Relaxed structures: SbTeSe

In SbTeSe, a fraction x of the Se atoms was replaced by S. Every composition used one cell of 12 atoms with 4 of these sites, and the atoms and the lattice relaxed.

SbTeSe (P-1), relaxed in PBEsol (our DFT code):
{"group": "P-1", "cell": {"a": 4.103, "b": 6.773, "c": 7.186, "alpha": 114.39, "beta": 106.18, "gamma": 91.26}, "sites": [["Sb", "2i", 0.2271, 0.2429, 0.4682], ["Se", "2i", 0.1304, 0.478, 0.251], ["Te", "2i", 0.43, 0.0731, 0.8336]]}

SbTeSe (P-1), relaxed in vdW-DF3-opt2 (Quantum ESPRESSO):
{"group": "P-1", "cell": {"a": 4.173, "b": 6.837, "c": 7.28, "alpha": 114.46, "beta": 106.3, "gamma": 91.04}, "sites": [["Sb", "2i", 0.2261, 0.2418, 0.464], ["Se", "2i", 0.13, 0.4789, 0.2525], ["Te", "2i", 0.429, 0.0731, 0.8357]]}

SbTeSe (P-1), relaxed in optB86b-vdW (VASP):
{"group": "P-1", "cell": {"a": 4.17, "b": 6.799, "c": 7.314, "alpha": 114.14, "beta": 106.31, "gamma": 90.95}, "sites": [["Sb", "2i", 0.2255, 0.241, 0.4643], ["Se", "2i", 0.1296, 0.4815, 0.255], ["Te", "2i", 0.4293, 0.0721, 0.836]]}

SbTeSe (P-1), relaxed in HSE06 (VASP) (doubtful: the cell's symmetry or starting geometry may have kept it from a lower structure):
{"group": "P-1", "cell": {"a": 4.19, "b": 6.879, "c": 7.478, "alpha": 113.84, "beta": 105.54, "gamma": 90.54}, "sites": [["Sb", "2i", 0.2325, 0.2449, 0.4594], ["Se", "2i", 0.1431, 0.4893, 0.2744], ["Te", "2i", 0.4149, 0.0502, 0.8334]]}

SbTeSe (P-1), relaxed in LDA (CP2K):
{"group": "P-1", "cell": {"a": 4.073, "b": 6.899, "c": 7.053, "alpha": 62.6, "beta": 73.59, "gamma": 89.4}, "sites": [["Sb", "2i", 0.2406, 0.2466, 0.5256], ["Se", "2i", 0.1153, 0.4646, 0.7635], ["Te", "2i", 0.4046, 0.083, 0.1674]]}

Sb2Te2SeS (P-1), relaxed in vdW-DF3-opt2 (Quantum ESPRESSO):
{"group": "P-1", "cell": {"a": 7.389, "b": 7.594, "c": 7.844, "alpha": 104.55, "beta": 101.81, "gamma": 116.73}, "sites": [["S", "2i", 0.4695, 0.1865, 0.6722], ["Sb", "2i", 0.2256, 0.771, 0.0047], ["Sb", "2i", 0.278, 0.7412, 0.4984], ["Se", "2i", 0.0489, 0.3058, 0.8228], ["Te", "2i", 0.0952, 0.2557, 0.3307], ["Te", "2i", 0.4079, 0.2532, 0.1727]]}

Sb2Te2SeS (P-1), relaxed in optB86b-vdW (VASP):
{"group": "P-1", "cell": {"a": 7.434, "b": 7.605, "c": 7.793, "alpha": 103.92, "beta": 101.74, "gamma": 117.52}, "sites": [["S", "2i", 0.4702, 0.1839, 0.6729], ["Sb", "2i", 0.2267, 0.7728, 0.0039], ["Sb", "2i", 0.2779, 0.7391, 0.4997], ["Se", "2i", 0.0485, 0.309, 0.8224], ["Te", "2i", 0.0956, 0.2539, 0.331], ["Te", "2i", 0.4063, 0.2546, 0.1725]]}

Sb2Te2SeS (P-1), relaxed in LDA (CP2K):
{"group": "P-1", "cell": {"a": 7.133, "b": 7.344, "c": 7.804, "alpha": 105.75, "beta": 103.56, "gamma": 113.72}, "sites": [["S", "2i", 0.4653, 0.198, 0.6713], ["Sb", "2i", 0.2289, 0.7614, 0.0042], ["Sb", "2i", 0.2761, 0.7473, 0.4983], ["Se", "2i", 0.0517, 0.2939, 0.8233], ["Te", "2i", 0.0925, 0.2591, 0.338], ["Te", "2i", 0.4086, 0.248, 0.164]]}
